Trigonal HgCN2 from first principles

HgCN2 was derived from CdCN2 (R-3m) by replacing Cd by Hg.

We optimised the atoms and lattice with plane-wave HSE06 in our DFT code, keeping the symmetry. We then ran RPA@r2SCAN (VASP) on the result. For comparison we relaxed it with r2SCAN (our DFT code).

Computing times, on virtual CPUs of a shared AMD EPYC server
Method | k-points | One run
HSE06 (our DFT code) | 10×10×10 | 36 s on 4 CPUs
HSE06 (VASP) | 4×4×4 | not given
r2SCAN (our DFT code) | 10×10×10 | 26 s on 1 CPU
MS-PBEl (VASP) | 10×10×10 | not given
r2SCAN+D3(BJ) (VASP) | 10×10×10 | not given
DD-PBE0+SOC (our DFT code) | 5×5×5 | 76 s on 2 CPUs
RPA@r2SCAN (VASP) | n/a | not given
One run is the wall time to compute the 4-atom cell from scratch, at fixed geometry with those k-points, plus any analysis of its bands, orbitals and charges, which differs between methods. One run of DD-PBE0+SOC (our DFT code) leaves out the run for its permittivity. Semilocal runs correct the energies, forces and stresses of HSE06 (VASP) for a coarse k-mesh, and a single run's time leaves them out. The RPA's time for a cell covers about twenty starts of its program, on the primitive cell and several k-meshes, which count as one run.

A machine-learned potential finds that this structure, once disturbed, distorts and gains at least 40 meV per atom. Spin-orbit coupling is left out of the properties listed below, though the crystal holds Hg. The formation energy's elemental references include diamond-cubic C. The RPA's numerical error is about 5 meV per atom in a crystal with a clear gap and 15 in one without, or at times three times that, so it doesn't resolve smaller differences.

The crystal is trigonal (R-3m). Its primitive cell in POSCAR format:
HgCN2
1.0
3.6774 0 0
-1.8387 -3.1847 0
0 2.1231 -4.8243
C N Hg
1 2 1
Direct
0.5 0 0.5
0.5847 0.1694 0.754
0.4153 0.8306 0.246
0 0 0

Hg has 6 N at 2.43 Å.

Property | HSE06 | r2SCAN | RPA@r2SCAN
Band gap (eV) | 1.78 | 1.01 | n/a
Formation energy (eV/atom) | 0.550 | 0.463 | 0.619
Volume per atom (Å³) | 14.12 | 14.10 | n/a
Harmonic-mean electron mass (m_e) | 0.471 | 0.490 | n/a

In HSE06 the gap is indirect; the valence edge is mainly N p and Hg d; the conduction edge is mainly Hg s and C p. The cohesive energies that follow leave out zero-point motion and spin-orbit coupling. Auxiliary-field quantum Monte Carlo (AFQMC, in our DFT code with VASP) gives a cohesive energy of 3.90 ± 0.06 eV/atom at the HSE06 geometry, while PBEsol gives 4.42, r2SCAN gives 3.91, Hartree-Fock gives 1.86 and the RPA on Hartree-Fock's orbitals gives 3.38.

A sample of this composition has been made, with a cell that fits P21/c (quoted by Crystallography Open Database, 2016).

At 0 K, PBEsol in our DFT code finds almost no stiffness against one strain. In HSE06 it is unstable against its elements.